Relaxed structures: TaB

In TaB, one Ta atom in 14 was replaced by Ag or Cd. All runs used one cell of 28 atoms, in which the atoms and the lattice relaxed.

Ag substituting for Ta in TaB (Cmcm), 1 in 14, relaxed in r2SCAN (VASP):
28
Lattice="6.6007 0 3.1488 4.9466 -4.3602 -3.1405 4.9466 4.3602 -3.1405" pbc="T T T"
B 8.284 0.478 -3.96
Ta 9.887 -1.264 -3.934
Ta 6.588 -1.242 -3.906
B 11.547 0.535 -3.931
Ta 4.942 -3.084 -2.351
Ta 8.252 -3.084 -2.355
B 8.271 -0.561 -2.357
B 11.538 -0.532 -2.359
B 14.844 -0.525 -2.36
Ag 6.597 1.299 -2.353
Ta 9.928 1.276 -2.357
B 6.597 3.959 -2.353
B 4.922 -0.561 -2.35
Ta 13.188 1.26 -2.34
B 9.897 -3.859 -0.779
Ta 3.306 -1.264 -0.773
Ta 9.897 -1.266 -0.779
Ta 6.605 -1.242 -0.8
B 1.647 0.535 -0.776
B 8.283 0.493 -0.751
B 11.512 0.493 -0.806
Ta 8.247 3.1 -0.773
Ta 11.547 3.1 -0.785
B 4.909 0.478 -0.746
B 4.95 -0.525 0.802
B 8.256 -0.532 0.802
Ta 6.606 1.26 0.782
Ta 9.866 1.276 0.8

Ag substituting for Ta in TaB (Cmcm), 1 in 14, relaxed in PBEsol (VASP):
28
Lattice="6.5692 0 3.1376 4.9231 -4.3378 -3.1296 4.9231 4.3378 -3.1296" pbc="T T T"
Ta 9.842 -1.26 -3.921
Ta 6.557 -1.238 -3.894
B 8.243 0.481 -3.943
B 11.492 0.533 -3.917
B 11.485 -0.531 -2.351
B 14.773 -0.525 -2.351
Ta 4.918 -3.066 -2.343
Ta 8.213 -3.066 -2.347
B 4.897 -0.558 -2.341
B 8.234 -0.558 -2.349
Ag 6.565 1.281 -2.345
Ta 9.882 1.27 -2.349
Ta 13.125 1.256 -2.333
B 6.565 3.935 -2.345
B 9.85 -3.836 -0.776
Ta 3.289 -1.26 -0.769
Ta 9.85 -1.26 -0.776
Ta 6.574 -1.238 -0.796
B 1.639 0.533 -0.773
B 8.241 0.496 -0.752
B 11.459 0.496 -0.8
Ta 8.206 3.082 -0.773
Ta 11.494 3.082 -0.78
B 4.887 0.481 -0.748
B 4.927 -0.525 0.798
B 8.215 -0.531 0.798
Ta 6.574 1.256 0.78
Ta 9.818 1.27 0.796

Cd substituting for Ta in TaB (Cmcm), 1 in 14, relaxed in r2SCAN (VASP):
28
Lattice="6.6147 0 3.1557 4.9563 -4.3679 -3.1458 4.9563 4.3679 -3.1458" pbc="T T T"
B 8.307 0.478 -3.976
Ta 9.904 -1.262 -3.932
Ta 6.604 -1.25 -3.914
B 11.569 0.534 -3.935
Ta 4.95 -3.09 -2.364
B 4.928 -0.57 -2.357
B 8.292 -0.57 -2.357
B 11.56 -0.533 -2.359
B 14.873 -0.528 -2.361
Cd 6.61 1.348 -2.357
Ta 9.94 1.273 -2.361
B 6.61 3.976 -2.357
Ta 8.269 -3.09 -2.35
Ta 13.213 1.261 -2.334
B 9.917 -3.856 -0.779
Ta 3.316 -1.262 -0.782
Ta 9.917 -1.283 -0.779
Ta 6.616 -1.25 -0.8
B 1.651 0.534 -0.779
B 11.524 0.477 -0.81
Ta 8.277 3.116 -0.763
Ta 11.557 3.116 -0.795
B 4.913 0.478 -0.738
B 8.311 0.477 -0.748
B 4.961 -0.528 0.803
B 8.275 -0.533 0.801
Ta 6.621 1.261 0.776
Ta 9.895 1.273 0.803

Cd substituting for Ta in TaB (Cmcm), 1 in 14, relaxed in PBEsol (VASP):
28
Lattice="6.5847 0 3.1447 4.9338 -4.3452 -3.1347 4.9338 4.3452 -3.1347" pbc="T T T"
B 8.269 0.48 -3.959
Ta 9.861 -1.258 -3.919
Ta 6.574 -1.245 -3.901
B 11.517 0.532 -3.921
Ta 4.928 -3.072 -2.355
B 11.509 -0.532 -2.351
B 14.806 -0.528 -2.352
Ta 9.895 1.268 -2.353
Ta 8.232 -3.072 -2.342
B 4.903 -0.568 -2.348
B 8.257 -0.568 -2.349
Cd 6.58 1.334 -2.349
Ta 13.154 1.257 -2.328
B 6.58 3.951 -2.349
B 9.872 -3.835 -0.776
Ta 3.299 -1.258 -0.778
Ta 9.872 -1.276 -0.776
Ta 6.586 -1.245 -0.796
B 1.643 0.532 -0.776
B 11.472 0.48 -0.806
Ta 8.238 3.097 -0.762
Ta 11.506 3.097 -0.79
B 4.891 0.48 -0.738
B 8.272 0.48 -0.747
B 4.939 -0.528 0.8
B 8.235 -0.532 0.799
Ta 6.591 1.257 0.775
Ta 9.85 1.268 0.8
